Relaxed structures: Ca5OS4

In Ca5OS4, every S atom was replaced by Se or Te. Each began in the structure of Ca5OS4, and the atoms and the lattice relaxed within its symmetry.

Ca5OSe4 (I4/mmm), held on the lattice of Ca5OS4, relaxed in PBEsol (VASP):
{"group": "I4/mmm", "cell": {"a": 3.915, "c": 27.231}, "sites": [["Ca", "2a", 0, 0, 0], ["Ca", "4e", 0, 0, 0.2009], ["Ca", "4e", 0, 0, 0.4148], ["O", "2b", 0, 0, 0.5], ["Se", "4e", 0, 0, 0.0981], ["Se", "4e", 0, 0, 0.3054]]}
